Relaxed structures from a DFT study of interstitial F in RuSi (P213)

They can include metastable forms and reference structures, such as a clean host or a free molecule. Learned potentials proposed many of the starting structures, and made any amorphous part.

A periodic cell (FRu36Si36, net moment 1 μB), relaxed in HSE06:
73
Lattice="0 -4.7051 -9.4102 -9.4102 0 4.7051 -4.7051 9.4102 0" pbc="T T T"
Ru -5.28 2.843 -7.632
Si -2.768 -2.746 -7.482
Si -5.072 -4.36 -6.697
Si -5.099 0.407 -6.672
Si -5.222 5.001 -6.673
Ru -7.574 -0.576 -6.451
Ru -2.917 -0.567 -6.481
Ru -7.602 4.116 -6.491
Ru -6.46 -3.024 -5.515
Ru -1.771 -2.935 -5.304
Ru -11.148 1.752 -5.285
Ru -6.46 1.794 -5.272
Si -8.977 -1.986 -5.131
Si -4.34 -1.94 -5.132
Si -8.974 2.756 -5.112
Si -4.272 2.76 -5.12
Si -11.392 4.209 -4.403
Si -11.333 -0.421 -4.325
Si -1.941 -0.406 -4.302
Si -6.561 -0.31 -4.252
Si -6.633 4.302 -4.293
Ru -8.958 -4.22 -4.198
Ru -4.126 5.285 -4.158
Ru -8.8 0.573 -4.112
Ru -4.118 0.578 -4.131
Ru -8.797 5.296 -4.142
F -6.746 -2.74 -3.492
Ru -9.97 -1.796 -2.924
Ru -9.979 2.942 -2.947
Ru -5.254 2.919 -2.928
Ru -5.311 7.609 -2.924
Ru -5.171 -1.741 -2.757
Si -12.161 1.935 -2.781
Si -7.446 1.946 -2.759
Si -2.733 1.943 -2.779
Si -7.476 6.654 -2.755
Si -7.929 -2.922 -2.303
Si -5.096 5.113 -1.962
Si -9.807 0.407 -1.946
Si -5.047 0.449 -1.902
Si -9.756 5.11 -1.917
Ru -2.874 -0.552 -1.773
Ru -12.344 4.138 -1.798
Ru -7.602 4.12 -1.788
Ru -2.9 4.138 -1.814
Ru -7.602 -0.577 -1.733
Ru -11.175 1.787 -0.587
Ru -6.472 1.774 -0.571
Ru -1.774 1.805 -0.598
Ru -6.469 6.468 -0.585
Ru -11.134 6.451 -0.513
Si -8.992 2.76 -0.429
Si -4.264 2.763 -0.433
Si -4.301 7.449 -0.432
Si -8.925 7.454 -0.392
Si -9.052 -1.86 -0.323
Si -6.626 -0.423 0.442
Si -11.339 4.264 0.412
Si -6.607 4.29 0.395
Si -6.602 8.998 0.392
Ru -4.098 5.266 0.545
Ru -8.843 0.561 0.561
Ru -4.1 0.565 0.56
Ru -8.79 5.244 0.579
Ru -5.24 2.925 1.729
Si -7.447 1.966 1.838
Ru -9.945 2.909 1.775
Ru -9.922 7.585 1.774
Si -12.131 6.591 1.926
Si -7.454 6.622 1.946
Si -9.804 0.38 2.77
Si -9.767 5.089 2.772
Ru -12.339 8.724 2.851

A periodic cell (FRu36Si36, charge -1), relaxed in HSE06:
73
Lattice="0 -4.7051 -9.4102 -9.4102 0 4.7051 -4.7051 9.4102 0" pbc="T T T"
Ru -5.263 2.963 -7.597
Si -2.729 -2.748 -7.426
Si -5.103 -4.289 -6.586
Si -5.09 0.443 -6.622
Si -5.079 5.132 -6.645
Ru -7.639 -0.568 -6.453
Ru -2.896 -0.543 -6.492
Ru -7.617 4.153 -6.459
Ru -1.719 -2.918 -5.287
Ru -11.186 1.782 -5.285
Ru -6.505 1.787 -5.288
Ru -6.468 -2.912 -5.249
Si -4.289 2.774 -5.154
Si -8.999 -1.926 -5.081
Si -4.277 -1.909 -5.101
Si -8.99 2.768 -5.117
Si -11.34 -0.391 -4.274
Si -6.637 -0.387 -4.286
Si -1.972 -0.33 -4.308
Si -11.343 4.301 -4.304
Si -6.619 4.284 -4.323
Ru -4.14 0.598 -4.181
Ru -4.06 5.097 -4.2
Ru -8.82 -4.116 -4.138
Ru -8.832 0.583 -4.112
Ru -8.781 5.332 -4.1
Ru -0.614 -1.521 -2.966
Ru -9.959 -1.76 -2.905
Ru -5.282 -1.754 -2.91
Ru -9.948 2.946 -2.942
Ru -5.289 2.872 -2.935
Si -7.467 -2.734 -2.755
Si -12.136 1.977 -2.779
Si -2.777 1.911 -2.726
Si -7.484 1.959 -2.741
Si -7.521 6.801 -2.69
F -5.094 5.851 -2.645
Si -5.152 0.45 -1.958
Si -9.802 0.419 -1.916
Si -9.819 5.142 -1.939
Ru -7.613 -0.546 -1.752
Ru -2.918 4.098 -1.757
Ru -12.288 4.158 -1.816
Ru -3.022 -0.458 -1.725
Ru -7.62 4.164 -1.74
Si -5.268 4.691 -1.442
Ru -11.165 1.816 -0.582
Ru -11.186 6.517 -0.565
Ru -6.451 1.822 -0.548
Ru -1.777 1.797 -0.511
Si -8.991 2.802 -0.386
Ru -6.585 6.515 -0.389
Si -8.983 7.486 -0.366
Si -4.368 7.509 -0.428
Si -8.963 -1.923 -0.336
Si -4.207 2.702 -0.312
Si -6.619 -0.36 0.427
Si -11.288 4.266 0.368
Si -6.672 9.004 0.434
Ru -8.803 0.653 0.579
Si -6.766 4.317 0.556
Ru -8.931 5.255 0.63
Ru -4.127 5.305 0.59
Ru -4.132 0.597 0.666
Ru -10 2.901 1.82
Ru -5.279 2.966 1.821
Ru -9.957 7.649 1.797
Si -12.075 6.647 1.881
Si -7.481 6.678 1.935
Si -7.448 1.951 1.974
Si -9.793 0.506 2.787
Si -9.838 5.089 2.809
Ru -12.307 8.84 2.914

A periodic cell (FRu36Si36, charge +1), relaxed in DD-RSH-CAM:
73
Lattice="0 -4.7051 -9.4102 -9.4102 0 4.7051 -4.7051 9.4102 0" pbc="T T T"
Ru -5.273 2.862 -7.633
Si -2.771 -2.752 -7.483
Si -5.069 -4.351 -6.694
Si -5.095 0.407 -6.669
Si -5.22 5.015 -6.675
Ru -2.907 -0.564 -6.489
Ru -7.599 4.122 -6.494
Ru -7.565 -0.575 -6.45
Ru -6.506 -3.05 -5.5
Ru -1.78 -2.928 -5.293
Ru -11.154 1.754 -5.274
Ru -6.459 1.797 -5.278
Si -8.992 -1.967 -5.138
Si -4.346 -1.941 -5.146
Si -8.973 2.755 -5.114
Si -4.268 2.765 -5.116
Si -11.385 4.187 -4.378
Si -11.335 -0.425 -4.319
Si -1.935 -0.407 -4.302
Si -6.627 4.303 -4.293
Ru -8.927 -4.228 -4.239
Si -6.557 -0.306 -4.241
Ru -8.81 5.285 -4.158
Ru -4.134 5.286 -4.167
Ru -8.804 0.568 -4.122
Ru -4.119 0.574 -4.14
F -6.748 -2.743 -3.48
Ru -9.965 -1.817 -2.921
Ru -9.967 2.932 -2.937
Ru -5.253 2.911 -2.925
Ru -5.292 7.607 -2.912
Ru -5.155 -1.755 -2.765
Si -12.161 1.929 -2.78
Si -7.448 1.945 -2.761
Si -2.738 1.944 -2.782
Si -7.477 6.647 -2.756
Si -7.926 -2.921 -2.292
Si -5.098 5.11 -1.963
Si -9.811 0.402 -1.949
Si -5.052 0.449 -1.908
Si -9.755 5.109 -1.914
Ru -2.868 -0.548 -1.78
Ru -12.338 4.139 -1.805
Ru -7.595 4.128 -1.795
Ru -2.892 4.145 -1.816
Ru -7.598 -0.567 -1.746
Ru -11.178 1.79 -0.583
Ru -6.475 1.783 -0.564
Ru -1.783 1.808 -0.593
Ru -6.474 6.47 -0.578
Ru -11.13 6.456 -0.506
Si -8.991 2.762 -0.43
Si -4.265 2.767 -0.432
Si -4.3 7.439 -0.435
Si -8.921 7.459 -0.388
Si -9.05 -1.853 -0.324
Si -6.624 -0.419 0.433
Si -11.338 4.265 0.414
Si -6.606 4.29 0.399
Si -6.603 9 0.387
Ru -4.106 5.261 0.543
Ru -8.847 0.555 0.557
Ru -4.11 0.56 0.556
Ru -8.794 5.247 0.579
Ru -5.239 2.916 1.746
Si -7.452 1.97 1.828
Ru -9.942 2.904 1.781
Ru -9.936 7.585 1.784
Si -12.139 6.589 1.93
Si -7.451 6.623 1.941
Si -9.812 0.39 2.76
Si -9.768 5.089 2.775
Ru -12.329 8.743 2.868

A periodic cell (FRu36Si36, net moment 1 μB), relaxed in DD-RSH-CAM:
73
Lattice="0 -4.7051 -9.4102 -9.4102 0 4.7051 -4.7051 9.4102 0" pbc="T T T"
Ru -5.275 2.837 -7.625
Si -2.77 -2.746 -7.484
Si -5.074 -4.358 -6.696
Si -5.101 0.408 -6.671
Si -5.222 5.002 -6.672
Ru -7.569 -0.57 -6.457
Ru -2.911 -0.56 -6.486
Ru -7.597 4.123 -6.498
Ru -6.465 -3.021 -5.514
Ru -1.779 -2.932 -5.298
Ru -11.153 1.756 -5.279
Ru -6.463 1.799 -5.267
Si -8.979 -1.98 -5.134
Si -4.34 -1.937 -5.133
Si -8.972 2.758 -5.114
Si -4.271 2.763 -5.12
Si -11.39 4.207 -4.4
Si -11.332 -0.422 -4.323
Si -1.94 -0.408 -4.301
Si -6.558 -0.313 -4.251
Si -6.631 4.298 -4.293
Ru -8.955 -4.22 -4.207
Ru -4.135 5.284 -4.166
Ru -8.804 0.569 -4.118
Ru -4.121 0.574 -4.137
Ru -8.803 5.288 -4.145
F -6.747 -2.743 -3.486
Ru -9.966 -1.804 -2.92
Ru -9.973 2.937 -2.943
Ru -5.251 2.909 -2.923
Ru -5.309 7.601 -2.92
Ru -5.16 -1.751 -2.751
Si -12.163 1.933 -2.782
Si -7.448 1.943 -2.76
Si -2.736 1.943 -2.781
Si -7.479 6.65 -2.754
Si -7.928 -2.923 -2.299
Si -5.098 5.111 -1.962
Si -9.81 0.407 -1.946
Si -5.05 0.449 -1.903
Si -9.756 5.109 -1.912
Ru -2.867 -0.546 -1.777
Ru -12.337 4.141 -1.801
Ru -7.594 4.123 -1.794
Ru -2.892 4.146 -1.818
Ru -7.598 -0.567 -1.74
Ru -11.18 1.79 -0.583
Ru -6.475 1.778 -0.564
Ru -1.78 1.81 -0.593
Ru -6.472 6.471 -0.578
Ru -11.135 6.454 -0.504
Si -8.991 2.762 -0.431
Si -4.263 2.765 -0.436
Si -8.923 7.455 -0.393
Si -4.301 7.452 -0.434
Si -9.053 -1.856 -0.325
Si -6.626 -0.424 0.443
Si -11.339 4.262 0.414
Si -6.606 4.289 0.397
Si -6.599 8.997 0.394
Ru -4.102 5.262 0.538
Ru -8.85 0.558 0.557
Ru -4.105 0.561 0.555
Ru -8.793 5.239 0.574
Ru -5.237 2.92 1.733
Si -7.451 1.966 1.835
Ru -9.943 2.903 1.781
Ru -9.917 7.581 1.78
Si -12.135 6.591 1.924
Si -7.456 6.621 1.945
Si -9.807 0.38 2.769
Si -9.769 5.091 2.772
Ru -12.333 8.731 2.847

A periodic cell (FRu36Si36, charge -1), relaxed in DD-RSH-CAM:
73
Lattice="0 -4.7051 -9.4102 -9.4102 0 4.7051 -4.7051 9.4102 0" pbc="T T T"
Ru -5.261 2.958 -7.595
Si -2.73 -2.747 -7.426
Si -5.106 -4.289 -6.585
Si -5.09 0.444 -6.62
Si -5.079 5.132 -6.643
Ru -7.634 -0.561 -6.456
Ru -2.892 -0.537 -6.496
Ru -7.612 4.16 -6.464
Ru -1.724 -2.918 -5.281
Ru -11.19 1.785 -5.281
Ru -6.511 1.792 -5.284
Ru -6.474 -2.91 -5.245
Si -4.29 2.777 -5.158
Si -8.996 -1.923 -5.08
Si -4.279 -1.907 -5.105
Si -8.99 2.77 -5.119
Si -11.339 -0.393 -4.27
Si -6.636 -0.387 -4.285
Si -1.971 -0.331 -4.309
Si -11.342 4.3 -4.304
Si -6.621 4.28 -4.323
Ru -4.144 0.596 -4.188
Ru -4.066 5.096 -4.207
Ru -8.825 -4.122 -4.143
Ru -8.836 0.581 -4.116
Ru -8.786 5.33 -4.107
Ru -0.619 -1.522 -2.954
Ru -9.952 -1.766 -2.897
Ru -5.277 -1.76 -2.907
Ru -9.945 2.941 -2.94
Ru -5.285 2.865 -2.933
Si -7.468 -2.736 -2.756
Si -12.136 1.975 -2.777
Si -2.776 1.911 -2.725
Si -7.486 1.959 -2.743
Si -7.525 6.799 -2.694
F -5.095 5.841 -2.64
Si -5.153 0.451 -1.959
Si -9.804 0.419 -1.916
Si -9.821 5.143 -1.941
Ru -7.608 -0.541 -1.756
Ru -2.91 4.103 -1.76
Ru -12.282 4.164 -1.819
Ru -3.017 -0.452 -1.728
Ru -7.618 4.169 -1.747
Si -5.268 4.686 -1.443
Ru -11.166 1.82 -0.577
Ru -11.189 6.52 -0.561
Ru -6.455 1.825 -0.545
Ru -1.781 1.802 -0.503
Si -8.989 2.804 -0.388
Ru -6.588 6.526 -0.397
Si -8.985 7.489 -0.368
Si -4.363 7.512 -0.424
Si -8.964 -1.92 -0.335
Si -4.205 2.704 -0.311
Si -6.618 -0.362 0.428
Si -11.288 4.265 0.37
Si -6.671 9.007 0.437
Ru -8.808 0.646 0.577
Si -6.765 4.317 0.556
Ru -8.934 5.253 0.624
Ru -4.133 5.303 0.585
Ru -4.137 0.595 0.662
Ru -9.994 2.894 1.824
Ru -5.276 2.962 1.825
Ru -9.951 7.644 1.801
Si -12.072 6.644 1.88
Si -7.482 6.678 1.935
Si -7.449 1.951 1.974
Si -9.791 0.508 2.793
Si -9.837 5.089 2.81
Ru -12.301 8.842 2.908

A periodic cell (FRu36Si36, net moment 1 μB), relaxed in HSE06:
73
Lattice="0 -4.7051 -9.4102 -9.4102 0 4.7051 -4.7051 9.4102 0" pbc="T T T"
Ru -5.276 2.948 -7.629
Si -2.751 -2.761 -7.465
Si -5.119 0.42 -6.655
Si -5.098 5.119 -6.673
Si -5.12 -4.299 -6.632
Ru -7.649 -0.58 -6.489
Ru -2.925 -0.56 -6.522
Ru -7.632 4.143 -6.496
Ru -6.489 -2.934 -5.293
Ru -1.745 -2.918 -5.312
Ru -11.2 1.769 -5.31
Ru -6.517 1.773 -5.317
Si -4.303 2.757 -5.189
Si -9.012 -1.938 -5.113
Si -4.299 -1.933 -5.139
Si -9.005 2.759 -5.14
Si -6.637 4.273 -4.361
Si -11.357 -0.406 -4.309
Si -6.661 -0.4 -4.321
Si -1.997 -0.355 -4.346
Si -11.359 4.28 -4.341
Ru -8.838 -4.133 -4.172
Ru -4.16 0.582 -4.193
Ru -4.076 5.11 -4.237
Ru -8.85 0.571 -4.15
Ru -8.81 5.303 -4.141
Ru -9.967 2.928 -2.966
Ru -5.304 2.866 -2.976
Ru -9.98 -1.778 -2.938
Ru -5.304 -1.779 -2.948
Ru -0.677 -1.549 -2.943
Si -7.486 -2.754 -2.791
Si -7.5 1.946 -2.778
Si -2.78 1.913 -2.776
Si -12.161 1.96 -2.805
F -5.08 5.846 -2.666
Si -7.557 6.758 -2.736
Si -9.823 0.406 -1.955
Si -5.178 0.422 -1.986
Si -9.838 5.122 -1.971
Ru -7.638 -0.564 -1.787
Ru -3.035 -0.492 -1.772
Ru -12.304 4.146 -1.843
Ru -2.928 4.093 -1.796
Ru -7.636 4.159 -1.775
Si -5.28 4.668 -1.483
Ru -11.189 1.797 -0.611
Ru -6.474 1.803 -0.584
Ru -1.793 1.782 -0.557
Ru -11.201 6.5 -0.594
Ru -6.593 6.542 -0.462
Si -8.997 -1.921 -0.365
Si -4.222 2.682 -0.36
Si -9.007 2.78 -0.429
Si -9.012 7.483 -0.405
Si -4.352 7.491 -0.43
Si -11.307 4.254 0.341
Si -6.643 -0.382 0.395
Si -6.678 8.996 0.393
Ru -8.828 0.62 0.546
Si -6.764 4.312 0.516
Ru -4.146 0.575 0.61
Ru -8.919 5.259 0.588
Ru -4.155 5.282 0.557
Ru -10.002 2.894 1.782
Ru -5.291 2.94 1.78
Ru -9.97 7.639 1.768
Si -7.465 1.938 1.932
Si -12.066 6.611 1.857
Si -7.489 6.673 1.905
Si -9.8 0.505 2.755
Si -9.84 5.087 2.774
Ru -12.337 8.805 2.877
